Relaxed structures: TaCo2Al

In TaCo2Al, one Co atom in 16 was replaced by Ni or Ir. All runs used one cell of 32 atoms, in which the atoms and the lattice relaxed.

TaCo2Al (Fm-3m), spin-polarized, relaxed in HSE12s (doubtful):
{"group": "Fm-3m", "cell": {"a": 6.021}, "sites": [["Al", "4b", 0, 0, 0.5], ["Co", "8c", 0.25, 0.25, 0.25], ["Ta", "4a", 0, 0, 0]]}

Ni substituting for Co in TaCo2Al (Fm-3m), 1 in 16, spin-polarized, relaxed in r2SCAN:
{"group": "F-43m", "cell": {"a": 11.856}, "sites": [["Al", "16e", 0.1245, 0.1245, 0.3755], ["Al", "16e", 0.1256, 0.1256, 0.8744], ["Co", "4b", 0, 0, 0.5], ["Co", "4c", 0.25, 0.25, 0.25], ["Co", "4d", 0.25, 0.25, 0.75], ["Co", "24f", 0, 0, 0.249], ["Co", "24g", 0, 0.25, 0.25], ["Ni", "4a", 0, 0, 0], ["Ta", "16e", 0.125, 0.125, 0.625], ["Ta", "16e", 0.1261, 0.1261, 0.1261]]}

Ni substituting for Co in TaCo2Al (Fm-3m), 1 in 16, spin-polarized, relaxed in PBEsol:
{"group": "F-43m", "cell": {"a": 11.776}, "sites": [["Al", "16e", 0.1248, 0.1248, 0.8752], ["Al", "16e", 0.1249, 0.1249, 0.3751], ["Co", "4b", 0, 0, 0.5], ["Co", "4c", 0.25, 0.25, 0.25], ["Co", "4d", 0.25, 0.25, 0.75], ["Co", "24f", 0, 0, 0.2511], ["Co", "24g", 0.0001, 0.25, 0.25], ["Ni", "4a", 0, 0, 0], ["Ta", "16e", 0.1246, 0.1246, 0.6246], ["Ta", "16e", 0.1248, 0.1248, 0.1248]]}

Ni substituting for Co in TaCo2Al (Fm-3m), 1 in 16, spin-polarized, relaxed in HSE06:
{"group": "F-43m", "cell": {"a": 11.891}, "sites": [["Al", "16e", 0.1242, 0.1242, 0.3758], ["Al", "16e", 0.1255, 0.1255, 0.8745], ["Co", "4b", 0, 0, 0.5], ["Co", "4c", 0.25, 0.25, 0.25], ["Co", "4d", 0.25, 0.25, 0.75], ["Co", "24f", 0, 0, 0.2488], ["Co", "24g", 0, 0.25, 0.25], ["Ni", "4a", 0, 0, 0], ["Ta", "16e", 0.1251, 0.1251, 0.6251], ["Ta", "16e", 0.1263, 0.1263, 0.1263]]}

Ni substituting for Co in TaCo2Al (Fm-3m), 1 in 16, spin-polarized, relaxed in HSE12s:
{"group": "F-43m", "cell": {"a": 12.01}, "sites": [["Al", "16e", 0.1247, 0.1247, 0.3753], ["Al", "16e", 0.125, 0.125, 0.875], ["Co", "4b", 0, 0, 0.5], ["Co", "4c", 0.25, 0.25, 0.25], ["Co", "4d", 0.25, 0.25, 0.75], ["Co", "24f", 0, 0, 0.2486], ["Co", "24g", 0.0002, 0.25, 0.25], ["Ni", "4a", 0, 0, 0], ["Ta", "16e", 0.1251, 0.1251, 0.6251], ["Ta", "16e", 0.1262, 0.1262, 0.1262]]}

Ir substituting for Co in TaCo2Al (Fm-3m), 1 in 16, spin-polarized, relaxed in r2SCAN:
{"group": "F-43m", "cell": {"a": 11.896}, "sites": [["Al", "16e", 0.1241, 0.1241, 0.3759], ["Al", "16e", 0.1272, 0.1272, 0.8728], ["Co", "4b", 0, 0, 0.5], ["Co", "4c", 0.25, 0.25, 0.25], ["Co", "4d", 0.25, 0.25, 0.75], ["Co", "24f", 0, 0, 0.2496], ["Co", "24g", 0.0003, 0.25, 0.75], ["Ir", "4a", 0, 0, 0], ["Ta", "16e", 0.1249, 0.1249, 0.6249], ["Ta", "16e", 0.1277, 0.1277, 0.1277]]}

Ir substituting for Co in TaCo2Al (Fm-3m), 1 in 16, spin-polarized, relaxed in PBEsol:
{"group": "F-43m", "cell": {"a": 11.825}, "sites": [["Al", "16e", 0.1241, 0.1241, 0.3759], ["Al", "16e", 0.1273, 0.1273, 0.8727], ["Co", "4b", 0, 0, 0.5], ["Co", "4c", 0.25, 0.25, 0.25], ["Co", "4d", 0.25, 0.25, 0.75], ["Co", "24f", 0, 0, 0.2492], ["Co", "24g", 0.0004, 0.25, 0.75], ["Ir", "4a", 0, 0, 0], ["Ta", "16e", 0.125, 0.125, 0.625], ["Ta", "16e", 0.1281, 0.1281, 0.1281]]}

Ir substituting for Co in TaCo2Al (Fm-3m), 1 in 16, spin-polarized, relaxed in HSE06:
{"group": "F-43m", "cell": {"a": 11.93}, "sites": [["Al", "16e", 0.124, 0.124, 0.376], ["Al", "16e", 0.1272, 0.1272, 0.8728], ["Co", "4b", 0, 0, 0.5], ["Co", "4c", 0.25, 0.25, 0.25], ["Co", "4d", 0.25, 0.25, 0.75], ["Co", "24f", 0, 0, 0.2492], ["Co", "24g", 0.0003, 0.25, 0.75], ["Ir", "4a", 0, 0, 0], ["Ta", "16e", 0.125, 0.125, 0.625], ["Ta", "16e", 0.1275, 0.1275, 0.1275]]}

Ir substituting for Co in TaCo2Al (Fm-3m), 1 in 16, spin-polarized, relaxed in HSE12s:
{"group": "F-43m", "cell": {"a": 12.064}, "sites": [["Al", "16e", 0.1249, 0.1249, 0.3751], ["Al", "16e", 0.1265, 0.1265, 0.8735], ["Co", "4b", 0, 0, 0.5], ["Co", "4c", 0.25, 0.25, 0.25], ["Co", "4d", 0.25, 0.25, 0.75], ["Co", "24f", 0, 0, 0.2492], ["Co", "24g", 0, 0.25, 0.75], ["Ir", "4a", 0, 0, 0], ["Ta", "16e", 0.1249, 0.1249, 0.6249], ["Ta", "16e", 0.1271, 0.1271, 0.1271]]}
